Relaxed structures: InAl4BAs6

In InAl4BAs6, one As atom in 24 (site 4 of 6) was replaced by S, Ge or Sn. All runs used one cell of 48 atoms, in which the atoms and the lattice relaxed.

InAl4BAs6 (P3m1), relaxed in PBE0-1/3:
{"group": "P3m1", "cell": {"a": 3.955, "c": 19.548}, "sites": [["Al", "1a", 0, 0, 0.4989], ["Al", "1a", 0, 0, 0.9936], ["Al", "1b", "1/3", "2/3", 0.1619], ["Al", "1c", "2/3", "1/3", 0.3303], ["As", "1a", 0, 0, 0.3737], ["As", "1a", 0, 0, 0.8677], ["As", "1b", "1/3", "2/3", 0.0367], ["As", "1b", "1/3", "2/3", 0.5418], ["As", "1c", "2/3", "1/3", 0.2052], ["As", "1c", "2/3", "1/3", 0.7302], ["B", "1c", "2/3", "1/3", 0.8349], ["In", "1b", "1/3", "2/3", 0.6751]]}

S substituting for As (site 4 of 6) in InAl4BAs6 (P3m1), 1 in 24, relaxed in r2SCAN:
{"group": "P3m1", "cell": {"a": 7.942, "c": 19.553}, "sites": [["Al", "1a", 0, 0, 0.1614], ["Al", "1b", "1/3", "2/3", 0.4971], ["Al", "1b", "1/3", "2/3", 0.9937], ["Al", "1c", "2/3", "1/3", 0.3314], ["Al", "3d", 0.1672, 0.3345, 0.3294], ["Al", "3d", 0.3327, 0.1664, 0.4977], ["Al", "3d", 0.333, 0.1665, 0.9937], ["Al", "3d", 0.5004, 0.0008, 0.1618], ["As", "1a", 0, 0, 0.0366], ["As", "1b", "1/3", "2/3", 0.3728], ["As", "1b", "1/3", "2/3", 0.8675], ["As", "1c", "2/3", "1/3", 0.2061], ["As", "1c", "2/3", "1/3", 0.7318], ["As", "3d", 0.0013, 0.5006, 0.5411], ["As", "3d", 0.1666, 0.3332, 0.2046], ["As", "3d", 0.169, 0.3379, 0.7306], ["As", "3d", 0.331, 0.1655, 0.3735], ["As", "3d", 0.3327, 0.1664, 0.8677], ["As", "3d", 0.5001, 0.0003, 0.0367], ["B", "1c", "2/3", "1/3", 0.8369], ["B", "3d", 0.166, 0.332, 0.8365], ["In", "1a", 0, 0, 0.6801], ["In", "3d", 0.5015, 0.0031, 0.6751], ["S", "1a", 0, 0, 0.5388]]}

S substituting for As (site 4 of 6) in InAl4BAs6 (P3m1), 1 in 24, relaxed in PBEsol:
{"group": "P3m1", "cell": {"a": 7.919, "c": 19.527}, "sites": [["Al", "1a", 0, 0, 0.1611], ["Al", "1b", "1/3", "2/3", 0.4975], ["Al", "1b", "1/3", "2/3", 0.993], ["Al", "1c", "2/3", "1/3", 0.3319], ["Al", "3d", 0.1673, 0.3346, 0.3294], ["Al", "3d", 0.332, 0.166, 0.4983], ["Al", "3d", 0.3329, 0.1665, 0.993], ["Al", "3d", 0.5006, 0.0011, 0.1616], ["As", "1a", 0, 0, 0.0363], ["As", "1b", "1/3", "2/3", 0.3731], ["As", "1b", "1/3", "2/3", 0.8664], ["As", "1c", "2/3", "1/3", 0.2064], ["As", "1c", "2/3", "1/3", 0.7323], ["As", "3d", 0.0013, 0.5007, 0.5419], ["As", "3d", 0.1666, 0.3332, 0.2045], ["As", "3d", 0.1689, 0.3378, 0.7309], ["As", "3d", 0.3305, 0.1652, 0.374], ["As", "3d", 0.3326, 0.1663, 0.8669], ["As", "3d", 0.5001, 0.0003, 0.0363], ["B", "1c", "2/3", "1/3", 0.8372], ["B", "3d", 0.1658, 0.3316, 0.8365], ["In", "1a", 0, 0, 0.6795], ["In", "3d", 0.5016, 0.0032, 0.6753], ["S", "1a", 0, 0, 0.5403]]}

Ge substituting for As (site 4 of 6) in InAl4BAs6 (P3m1), 1 in 24, spin-polarized, relaxed in r2SCAN:
{"group": "P3m1", "cell": {"a": 7.933, "c": 19.638}, "sites": [["Al", "1a", 0, 0, 0.1627], ["Al", "1b", "1/3", "2/3", 0.4991], ["Al", "1b", "1/3", "2/3", 0.9947], ["Al", "1c", "2/3", "1/3", 0.3288], ["Al", "3d", 0.0006, 0.5003, 0.1624], ["Al", "3d", 0.1664, 0.3327, 0.3309], ["Al", "3d", 0.33, 0.165, 0.4984], ["Al", "3d", 0.3335, 0.1668, 0.9948], ["As", "1a", 0, 0, 0.0373], ["As", "1b", "1/3", "2/3", 0.3739], ["As", "1b", "1/3", "2/3", 0.869], ["As", "1c", "2/3", "1/3", 0.2041], ["As", "1c", "2/3", "1/3", 0.7308], ["As", "3d", 0.0003, 0.5001, 0.0373], ["As", "3d", 0.1649, 0.3298, 0.7318], ["As", "3d", 0.1667, 0.3335, 0.2056], ["As", "3d", 0.3341, 0.1671, 0.8689], ["As", "3d", 0.3356, 0.1678, 0.3729], ["As", "3d", 0.5007, 0.0014, 0.5407], ["B", "1c", "2/3", "1/3", 0.8352], ["B", "3d", 0.1674, 0.3347, 0.8357], ["Ge", "1a", 0, 0, 0.5392], ["In", "1a", 0, 0, 0.6684], ["In", "3d", 0.0018, 0.5009, 0.6731]]}

Ge substituting for As (site 4 of 6) in InAl4BAs6 (P3m1), 1 in 24, spin-polarized, relaxed in PBEsol:
{"group": "P3m1", "cell": {"a": 7.912, "c": 19.618}, "sites": [["Al", "1a", 0, 0, 0.1622], ["Al", "1b", "1/3", "2/3", 0.4994], ["Al", "1b", "1/3", "2/3", 0.9937], ["Al", "1c", "2/3", "1/3", 0.3283], ["Al", "3d", 0.0008, 0.5004, 0.1618], ["Al", "3d", 0.1664, 0.3327, 0.3307], ["Al", "3d", 0.3303, 0.1652, 0.4984], ["Al", "3d", 0.3335, 0.1668, 0.9938], ["As", "1a", 0, 0, 0.0369], ["As", "1b", "1/3", "2/3", 0.3742], ["As", "1b", "1/3", "2/3", 0.868], ["As", "1c", "2/3", "1/3", 0.2037], ["As", "1c", "2/3", "1/3", 0.7317], ["As", "3d", 0.0003, 0.5002, 0.0368], ["As", "3d", 0.1649, 0.3297, 0.7327], ["As", "3d", 0.1667, 0.3335, 0.2055], ["As", "3d", 0.3342, 0.1671, 0.8678], ["As", "3d", 0.3359, 0.168, 0.3731], ["As", "3d", 0.5007, 0.0015, 0.5414], ["B", "1c", "2/3", "1/3", 0.8362], ["B", "3d", 0.1674, 0.3347, 0.8367], ["Ge", "1a", 0, 0, 0.5398], ["In", "1a", 0, 0, 0.6688], ["In", "3d", 0.0019, 0.5009, 0.6734]]}

Sn substituting for As (site 4 of 6) in InAl4BAs6 (P3m1), 1 in 24, spin-polarized, relaxed in r2SCAN:
{"group": "P3m1", "cell": {"a": 7.966, "c": 19.711}, "sites": [["Al", "1a", 0, 0, 0.1616], ["Al", "1b", "1/3", "2/3", 0.4977], ["Al", "1b", "1/3", "2/3", 0.9953], ["Al", "1c", "2/3", "1/3", 0.3248], ["Al", "3d", 0.0012, 0.5006, 0.1612], ["Al", "3d", 0.1669, 0.3338, 0.3293], ["Al", "3d", 0.3338, 0.1669, 0.9944], ["Al", "3d", 0.3471, 0.1735, 0.4943], ["As", "1a", 0, 0, 0.0368], ["As", "1b", "1/3", "2/3", 0.373], ["As", "1b", "1/3", "2/3", 0.8708], ["As", "1c", "2/3", "1/3", 0.2015], ["As", "1c", "2/3", "1/3", 0.7317], ["As", "3d", 0.0001, 0.5001, 0.037], ["As", "3d", 0.001, 0.5005, 0.5416], ["As", "3d", 0.1668, 0.3335, 0.2046], ["As", "3d", 0.1679, 0.3359, 0.734], ["As", "3d", 0.3358, 0.1679, 0.8692], ["As", "3d", 0.3374, 0.1687, 0.3701], ["B", "1c", "2/3", "1/3", 0.8367], ["B", "3d", 0.1698, 0.3395, 0.8379], ["In", "1a", 0, 0, 0.68], ["In", "3d", 0.0003, 0.5001, 0.6753], ["Sn", "1a", 0, 0, 0.5439]]}

Sn substituting for As (site 4 of 6) in InAl4BAs6 (P3m1), 1 in 24, spin-polarized, relaxed in PBEsol:
{"group": "P3m1", "cell": {"a": 7.94, "c": 19.696}, "sites": [["Al", "1a", 0, 0, 0.1613], ["Al", "1b", "1/3", "2/3", 0.4982], ["Al", "1b", "1/3", "2/3", 0.9946], ["Al", "1c", "2/3", "1/3", 0.3243], ["Al", "3d", 0.0016, 0.5008, 0.1608], ["Al", "3d", 0.1669, 0.3338, 0.3294], ["Al", "3d", 0.3337, 0.1669, 0.9936], ["Al", "3d", 0.3469, 0.1734, 0.4946], ["As", "1a", 0, 0, 0.0365], ["As", "1b", "1/3", "2/3", 0.3734], ["As", "1b", "1/3", "2/3", 0.8701], ["As", "1c", "2/3", "1/3", 0.2011], ["As", "1c", "2/3", "1/3", 0.7323], ["As", "3d", 0.0001, 0.5001, 0.0366], ["As", "3d", 0.0009, 0.5004, 0.5424], ["As", "3d", 0.1667, 0.3335, 0.2047], ["As", "3d", 0.1679, 0.3359, 0.7346], ["As", "3d", 0.3356, 0.1678, 0.8682], ["As", "3d", 0.3378, 0.1689, 0.3704], ["B", "1c", "2/3", "1/3", 0.8371], ["B", "3d", 0.1696, 0.3393, 0.8383], ["In", "1a", 0, 0, 0.6801], ["In", "3d", 0.0003, 0.5002, 0.6754], ["Sn", "1a", 0, 0, 0.5443]]}
